Relaxed structures: Co6Ga5Al

Films of Co6Ga5Al with (010) faces were cut to different thicknesses. Each has the bulk's composition, and bare surfaces. Indices refer to the conventional cell of the ordered crystal (Cmmm). On the cubic axes of the simpler crystal in which Al and Ga aren't told apart, (010) is of the type {110}. The in-plane lattice was held at the bulk's, and all atoms relaxed.

The (010) surface of Co6Ga5Al (Cmmm), 6.0 Å film, relaxed in r2SCAN:
12
Lattice="5.6823 0 0 0 4.0162 0 0 0 17.0232" pbc="T T F"
Ga 0 2.008 6.357
Ga 2.841 2.008 6.41
Co 1.419 0 6.599
Co 4.264 0 6.599
Ga 0 0 8.512
Al 2.841 0 8.512
Co 1.414 2.008 8.512
Co 4.268 2.008 8.512
Co 1.419 0 10.424
Co 4.264 0 10.424
Ga 2.841 2.008 10.614
Ga 0 2.008 10.667

The (010) surface of Co6Ga5Al (Cmmm), 6.0 Å film, relaxed in PBEsol:
12
Lattice="5.6739 0 0 0 4.0115 0 0 0 17.0232" pbc="T T F"
Ga 0 2.006 6.359
Ga 2.837 2.006 6.412
Co 1.415 0 6.6
Co 4.259 0 6.6
Ga 0 0 8.512
Al 2.837 0 8.512
Co 1.408 2.006 8.512
Co 4.266 2.006 8.512
Co 1.415 0 10.423
Co 4.259 0 10.423
Ga 2.837 2.006 10.611
Ga 0 2.006 10.664

The (010) surface of Co6Ga5Al (Cmmm), 12.0 Å film, relaxed in r2SCAN:
24
Lattice="5.6823 0 0 0 4.0162 0 0 0 23.0403" pbc="T T F"
Ga 0 2.008 6.305
Ga 2.841 2.008 6.375
Co 1.416 0 6.598
Co 4.266 0 6.598
Ga 0 0 8.501
Al 2.841 0 8.498
Co 1.415 2.008 8.534
Co 4.268 2.008 8.534
Co 1.423 0 10.531
Co 4.259 0 10.531
Ga 0 2.008 10.506
Ga 2.841 2.008 10.486
Ga 0 0 12.534
Co 1.423 2.008 12.51
Co 4.259 2.008 12.51
Ga 2.841 0 12.555
Co 1.415 0 14.506
Co 4.268 0 14.506
Ga 0 2.008 14.539
Al 2.841 2.008 14.542
Co 1.416 2.008 16.442
Co 4.266 2.008 16.442
Ga 0 0 16.735
Ga 2.841 0 16.665

The (010) surface of Co6Ga5Al (Cmmm), 12.0 Å film, relaxed in PBEsol:
24
Lattice="5.6739 0 0 0 4.0115 0 0 0 23.0403" pbc="T T F"
Ga 0 2.006 6.313
Ga 2.837 2.006 6.377
Co 1.414 0 6.606
Co 4.26 0 6.606
Ga 0 0 8.51
Al 2.837 0 8.508
Co 1.409 2.006 8.535
Co 4.264 2.006 8.535
Co 1.421 0 10.536
Co 4.253 0 10.536
Ga 0 2.006 10.506
Ga 2.837 2.006 10.485
Ga 0 0 12.534
Co 1.421 2.006 12.505
Co 4.253 2.006 12.505
Ga 2.837 0 12.555
Co 1.409 0 14.505
Co 4.264 0 14.505
Ga 0 2.006 14.53
Al 2.837 2.006 14.533
Co 1.414 2.006 16.434
Co 4.26 2.006 16.434
Ga 0 0 16.727
Ga 2.837 0 16.663

The (010) surface of Co6Ga5Al (Cmmm), 18.1 Å film, relaxed in r2SCAN:
36
Lattice="5.6823 0 0 0 4.0162 0 0 0 29.0573" pbc="T T F"
Ga 0 2.008 6.3
Ga 2.841 2.008 6.367
Co 1.418 0 6.592
Co 4.264 0 6.592
Ga 0 0 8.493
Al 2.841 0 8.492
Co 1.415 2.008 8.533
Co 4.268 2.008 8.533
Co 1.423 0 10.533
Co 4.259 0 10.533
Ga 0 2.008 10.498
Ga 2.841 2.008 10.478
Ga 0 0 12.518
Ga 2.841 0 12.538
Co 1.422 2.008 12.523
Co 4.26 2.008 12.523
Co 1.415 0 14.529
Co 4.267 0 14.529
Ga 0 2.008 14.529
Al 2.841 2.008 14.529
Ga 0 0 16.54
Ga 2.841 0 16.52
Co 1.422 2.008 16.534
Co 4.26 2.008 16.534
Co 1.423 0 18.524
Co 4.259 0 18.524
Ga 0 2.008 18.56
Ga 2.841 2.008 18.579
Co 1.415 2.008 20.525
Co 4.268 2.008 20.525
Ga 0 0 20.564
Al 2.841 0 20.566
Co 1.418 0 22.465
Co 4.264 0 22.465
Ga 2.841 2.008 22.691
Ga 0 2.008 22.758

The (010) surface of Co6Ga5Al (Cmmm), 18.1 Å film, relaxed in PBEsol:
36
Lattice="5.6739 0 0 0 4.0115 0 0 0 29.0573" pbc="T T F"
Ga 0 2.006 6.307
Ga 2.837 2.006 6.37
Co 1.415 0 6.607
Co 4.259 0 6.607
Ga 0 0 8.508
Al 2.837 0 8.506
Co 1.41 2.006 8.536
Co 4.264 2.006 8.536
Co 1.421 0 10.542
Co 4.253 0 10.542
Ga 0 2.006 10.502
Ga 2.837 2.006 10.482
Ga 0 0 12.522
Ga 2.837 0 12.543
Co 1.42 2.006 12.522
Co 4.254 2.006 12.522
Co 1.41 0 14.529
Co 4.264 0 14.529
Ga 0 2.006 14.529
Al 2.837 2.006 14.529
Ga 0 0 16.535
Ga 2.837 0 16.514
Co 1.42 2.006 16.535
Co 4.254 2.006 16.535
Co 1.421 0 18.516
Co 4.253 0 18.516
Ga 0 2.006 18.555
Ga 2.837 2.006 18.576
Ga 0 0 20.549
Co 1.41 2.006 20.521
Co 4.264 2.006 20.521
Al 2.837 0 20.552
Co 1.415 0 22.451
Co 4.259 0 22.451
Ga 2.837 2.006 22.687
Ga 0 2.006 22.75
